Crystal record: ZrAg3C (Pm-3m)

ZrAg3C was modelled from ZrRu3C (Pm-3m) by replacing Ru by Re, then replacing Re by Ag.

Our DFT code relaxed the cell in PBE, with our DFT code's soft PAW datasets, plane waves to 420 eV, Gaussian smearing of 0.1 eV. That geometry also served for r2SCAN (VASP). A copy was also relaxed with the machine-learned potential PET-MAD-S 1.6.

Computing times, on virtual CPUs of a shared Intel Xeon (Granite Rapids) server
Method | k-points | One run
PBE (our DFT code) | 9×9×9 | 15 s on 1 CPU
r2SCAN (VASP) | 9×9×9 | not given
PET-MAD-S 1.6 | n/a | 1.6 s on 1 CPU
One run is the wall time to compute the 5-atom cell from scratch, at fixed geometry with those k-points, plus any analysis of its bands, orbitals and charges, which differs between methods.

A machine-learned potential finds that this structure, once disturbed, distorts and gains at least 520 meV per atom. The density of states is a broadened average over interpolated bands, and can be 20% or more from the value at the Fermi level itself. The formation energy's elemental references include diamond-cubic C. A review of the runs doubts the density of states, as the average over energy may be far from the value at the Fermi level itself, and can even change the other way.

Property | Method and value
Formation energy (eV/atom) | PBE gives 0.810, PET-MAD-S 1.6 gives 0.884
Volume per atom (Å³) | PBE gives 16.74, PET-MAD-S 1.6 gives 16.44
Bulk modulus (GPa) | PBE gives 121, PET-MAD-S 1.6 gives 127
Density of states at E_F (states/eV per atom) | PBE gives 1.13, r2SCAN gives 0.98
Shear modulus (GPa) | PBE gives 18, PET-MAD-S 1.6 gives 26
Highest phonon at Γ (cm⁻¹) | PBE gives 412, PET-MAD-S 1.6 gives 448

It has no band gap in PBE, and the states at the Fermi level are mainly Zr d.

At 0 K, PBE finds no imaginary vibration at the zone centre, though PET-MAD-S 1.6 finds it unstable, with imaginary vibration at the zone centre (down to 70i cm⁻¹). In PBE it is unstable against its elements.

The crystal is cubic (Pm-3m). Its primitive cell in POSCAR format:
ZrAg3C
1.0
4.3745 0 0
0 4.3745 0
0 0 4.3745
C Zr Ag
1 1 3
Direct
0.5 0.5 0.5
0 0 0
0 0.5 0.5
0.5 0 0.5
0.5 0.5 0